Relaxed structures: MgPtAl

One point defect at a time was put into MgPtAl: Mg vacancy; Pt vacancy; Al interstitial. The perfect cell has 24 atoms. Its lattice was held, and the atoms relaxed.

MgPtAl (Pnma), relaxed in r2SCAN:
{"group": "Pnma", "cell": {"a": 6.444, "b": 4.024, "c": 7.769}, "sites": [["Al", "4c", 0.1465, 0.25, 0.5534], ["Mg", "4c", 0.0336, 0.25, 0.1668], ["Pt", "4c", 0.2294, 0.75, 0.365]]}

MgPtAl (Pnma), relaxed in PBEsol:
{"group": "Pnma", "cell": {"a": 6.432, "b": 4.015, "c": 7.764}, "sites": [["Al", "4c", 0.1474, 0.25, 0.5543], ["Mg", "4c", 0.0334, 0.25, 0.1679], ["Pt", "4c", 0.2301, 0.75, 0.3656]]}

A neutral Mg vacancy in MgPtAl (Pnma), 24-atom cell, relaxed in r2SCAN:
23
Lattice="-6.4441 4.0242 0 6.4441 4.0242 0 0 -4.0242 -7.7686" pbc="T T T"
Al 4.188 1.006 -7.398
Al -2.276 1.006 -7.349
Pt 1.786 1.006 -6.75
Pt -4.689 1.006 -6.705
Mg -0.193 -1.01 -6.459
Mg -0.193 3.022 -6.459
Mg -3.447 2.99 -5.15
Mg 2.998 3.046 -5.15
Pt -1.457 1.006 -4.971
Pt 4.941 1.006 -4.927
Al 0.944 1.006 -4.333
Al 0.938 5.03 -4.27
Al -1.002 -0.962 -3.447
Al -1.002 2.974 -3.447
Pt -5.014 3.049 -2.853
Pt 1.43 2.988 -2.853
Mg 3.422 1.006 -2.578
Mg 0.214 1.006 -1.291
Mg 0.251 5.03 -1.312
Pt -1.714 3.049 -1.018
Pt 4.73 2.987 -1.018
Al -4.146 3.015 -0.453
Al 2.298 3.022 -0.453

A neutral Mg vacancy in MgPtAl (Pnma), 24-atom cell, relaxed in PBEsol:
23
Lattice="-6.4318 4.0149 0 6.4318 4.0149 0 0 -4.0149 -7.7639" pbc="T T T"
Al 4.183 1.004 -7.378
Al -2.266 1.004 -7.341
Pt -4.684 1.004 -6.707
Pt 1.771 1.004 -6.75
Mg -0.192 -1.007 -6.446
Mg -0.192 3.015 -6.446
Mg -3.435 2.993 -5.16
Mg 2.997 3.029 -5.16
Pt -1.468 1.004 -4.96
Pt 4.942 1.004 -4.914
Al 0.942 1.004 -4.337
Al 0.957 5.019 -4.269
Al -1.009 -0.955 -3.434
Al -1.009 2.962 -3.434
Pt -4.997 3.044 -2.857
Pt 1.435 2.979 -2.857
Mg 3.419 1.004 -2.573
Mg 0.21 1.004 -1.296
Mg 0.243 5.019 -1.324
Pt -1.71 3.038 -1.011
Pt 4.722 2.984 -1.011
Al -4.144 3.005 -0.462
Al 2.288 3.018 -0.462

A neutral Pt vacancy in MgPtAl (Pnma), 24-atom cell, relaxed in r2SCAN:
23
Lattice="-6.4441 4.0242 0 6.4441 4.0242 0 0 -4.0242 -7.7686" pbc="T T T"
Al -2.284 1.006 -7.469
Al 4.133 1.006 -7.29
Pt -4.619 1.006 -6.706
Pt 1.655 1.006 -6.738
Mg -0.186 -1.058 -6.464
Mg -0.186 3.071 -6.464
Mg 2.986 2.95 -5.208
Mg -3.458 3.086 -5.208
Pt 5.001 1.006 -4.909
Al 0.822 1.006 -4.337
Al 1.019 5.03 -4.312
Al -0.923 -1.046 -3.422
Al -0.923 3.059 -3.422
Pt -4.945 3.036 -2.859
Pt 1.499 3 -2.859
Mg 3.435 1.006 -2.622
Mg -3.043 1.006 -2.483
Mg 0.223 1.006 -1.319
Mg 0.212 5.03 -1.309
Pt -1.733 2.996 -1.025
Pt 4.712 3.04 -1.025
Al -4.179 3.012 -0.423
Al 2.265 3.025 -0.423

A neutral Pt vacancy in MgPtAl (Pnma), 24-atom cell, relaxed in PBEsol:
23
Lattice="-6.4318 4.0149 0 6.4318 4.0149 0 0 -4.0149 -7.7639" pbc="T T T"
Al -2.264 1.004 -7.426
Al 4.133 1.004 -7.289
Pt -4.623 1.004 -6.71
Pt 1.66 1.004 -6.736
Mg -0.189 -1.047 -6.451
Mg -0.189 3.055 -6.451
Mg 2.993 2.963 -5.209
Mg -3.439 3.06 -5.209
Pt 4.981 1.004 -4.904
Al 0.839 1.004 -4.339
Al 1.008 5.019 -4.316
Al -0.935 -1.034 -3.422
Al -0.935 3.041 -3.422
Pt -4.939 3.028 -2.862
Pt 1.492 2.994 -2.862
Mg 3.426 1.004 -2.603
Mg -3.032 1.004 -2.493
Mg 0.222 1.004 -1.316
Mg 0.212 5.019 -1.316
Pt -1.726 2.993 -1.021
Pt 4.706 3.03 -1.021
Al -4.176 3.005 -0.431
Al 2.256 3.017 -0.431

A neutral Al interstitial in MgPtAl (Pnma), 24-atom cell, relaxed in r2SCAN:
25
Lattice="-6.4441 4.0242 0 6.4441 4.0242 0 0 -4.0242 -7.7686" pbc="T T T"
Al 4.133 1.006 -7.426
Al -2.334 1.006 -7.203
Pt -4.883 1.006 -6.786
Mg -0.306 -0.909 -6.625
Pt 1.727 1.006 -6.552
Mg -0.306 2.921 -6.625
Pt 5.354 1.006 -5.241
Mg -3.327 2.953 -5.227
Mg 3.117 3.083 -5.227
Pt -1.306 1.006 -4.925
Al 1.079 1.006 -4.169
Al 1.149 5.03 -4.231
Al -0.706 -1.013 -3.52
Al -0.706 3.025 -3.52
Mg 3.901 1.006 -3.269
Pt -4.743 3.039 -2.767
Pt 1.701 2.997 -2.767
Mg -2.872 1.006 -2.676
Mg -0.209 1.006 -1.377
Al 2.404 1.006 -1.378
Mg 0.152 5.03 -1.376
Pt 4.473 2.852 -1.199
Pt -1.971 3.184 -1.199
Al -4.265 2.826 -0.259
Al 2.18 3.21 -0.259

A neutral Al interstitial in MgPtAl (Pnma), 24-atom cell, relaxed in PBEsol:
25
Lattice="-6.4318 4.0149 0 6.4318 4.0149 0 0 -4.0149 -7.7639" pbc="T T T"
Al 4.128 1.004 -7.421
Al -2.327 1.004 -7.191
Pt -4.879 1.004 -6.788
Mg -0.301 -0.9 -6.617
Mg -0.301 2.908 -6.617
Pt 1.724 1.004 -6.536
Pt 5.354 1.004 -5.242
Mg -3.32 2.951 -5.23
Mg 3.112 3.071 -5.23
Pt -1.313 1.004 -4.914
Al 1.072 1.004 -4.165
Al 1.162 5.019 -4.234
Al -0.708 -1.016 -3.516
Al -0.708 3.023 -3.516
Mg 3.884 1.004 -3.281
Pt -4.73 3.032 -2.765
Pt 1.701 2.99 -2.765
Mg -2.867 1.004 -2.664
Mg -0.202 1.004 -1.368
Al 2.411 1.004 -1.376
Mg 0.148 5.019 -1.377
Pt 4.462 2.841 -1.199
Pt -1.969 3.181 -1.199
Al -4.268 2.812 -0.266
Al 2.164 3.211 -0.266
